Orthorhombic BiN2F5 from first principles

This crystal was built from SbN2F5 (C2/m) by replacing Sb by Bi.

How was it computed?
The geometry is from r2SCAN+D3(BJ) (our DFT code, 500 eV cutoff) under symmetry constraints. Values from the hybrid HSE06+D3(BJ) (our DFT code) and rVV10 (our DFT code) follow a separate relaxation.

Computing times, on virtual CPUs of a shared AMD EPYC server
Method | k-points | One run
r2SCAN+D3(BJ) (our DFT code) | 7×7×7 | 37 s on 1 CPU
r2SCAN+D3(BJ) (VASP) | 7×7×7 | not given
rVV10 (our DFT code) | 7×7×7 | 28 s on 1 CPU
r2SCAN (VASP) | 7×7×7 | not given
TASK (VASP) | 7×7×7 | not given
DSH+SOC (our DFT code) | 4×4×4 | 3.9 min on 4 CPUs
HSE06+D3(BJ) (our DFT code) | 4×4×4 | 47 s on 1 CPU
One run is the wall time to compute the 8-atom cell from scratch, at fixed geometry with those k-points, plus any analysis of its bands, orbitals and charges, which differs between methods. One run of DSH+SOC (our DFT code) leaves out the run for its permittivity. Semilocal runs correct the energies, forces and stresses of HSE06+D3(BJ) (our DFT code) for a coarse k-mesh, and a single run's time leaves them out.

Spin-orbit coupling is left out of the properties listed below, though the crystal holds Bi. HSE06+D3(BJ) (our DFT code): In tests on layered crystals, this functional made a layer's own lattice about 1% too small, and put the layers about 3% too close. The HSE06+D3(BJ) k-mesh is coarse, which can put its gap about 0.05 eV off.

Where are the atoms?
The crystal is orthorhombic (Immm). Its primitive cell in extended XYZ format, in Å:
8
Lattice="4.269 -4.4515 -0.2727 4.269 4.4515 -0.2727 -1.8989 0 3.8338" pbc="T T T"
N 1.88 0 3.319
N 4.759 0 -0.03
F -0.949 0 1.917
F 1.236 1.396 0.612
F 5.403 -1.396 2.676
F 5.403 1.396 2.676
F 1.236 -1.396 0.612
Bi 0 0 0

What is known of its stability?
At 0 K, r2SCAN+D3(BJ) finds no imaginary vibration at the zone centre, though rVV10 finds almost no stiffness against one strain.

What does the calculation predict?
Method | Band gap (eV) | Formation energy (eV/atom) | Volume per atom (Å³) | Harmonic-mean electron mass (m_e)
r2SCAN+D3(BJ) | 3.14 | −1.456 | 17.64 | 1.511
HSE06+D3(BJ) | 4.68 | −1.342 | 18.27 | 1.398
rVV10 | 2.08 | −1.385 | 17.66 | 1.566

In r2SCAN+D3(BJ) the valence edge is mainly N p and F p; the conduction edge is mainly F p and Bi s. The hybrid DSH+SOC in our DFT code disagrees on the band gap, giving 7.88 eV. Local-orbital PBEsol+D3 in the program SIESTA disagrees on the volume per atom, giving 15.47 Å³.